Relaxed structures: Ga3AlN4

In Ga3AlN4, every N atom was replaced by P, As or Sb. Each began in the structure of Ga3AlN4, and the atoms and the lattice relaxed within its symmetry.

Ga3AlP4 (Cm), relaxed in PBEsol:
{"group": "Cm", "cell": {"a": 14.293, "b": 3.841, "c": 6.65, "beta": 117.71}, "sites": [["Al", "2a", 0.0001, 0, 0.333], ["Ga", "2a", 0.2492, 0, 0.9162], ["Ga", "2a", 0.25, 0.5, 0.4165], ["Ga", "2a", 0.4996, 0, 0.8333], ["P", "2a", 0.0625, 0, 0.7296], ["P", "2a", 0.0632, 0.5, 0.2294], ["P", "2a", 0.3126, 0.5, 0.1455], ["P", "2a", 0.3127, 0, 0.6465]]}

Ga3AlSb4 (Cm), relaxed in PBEsol:
{"group": "Cm", "cell": {"a": 16.066, "b": 4.318, "c": 7.47, "beta": 117.7}, "sites": [["Al", "2a", 0, 0, 0.6674], ["Ga", "2a", 0.0002, 0.5, 0.1662], ["Ga", "2a", 0.2496, 0, 0.5831], ["Ga", "2a", 0.2511, 0.5, 0.0842], ["Sb", "2a", 0.1872, 0.5, 0.3534], ["Sb", "2a", 0.1879, 0, 0.8554], ["Sb", "2a", 0.4363, 0, 0.7704], ["Sb", "2a", 0.4377, 0.5, 0.2698]]}
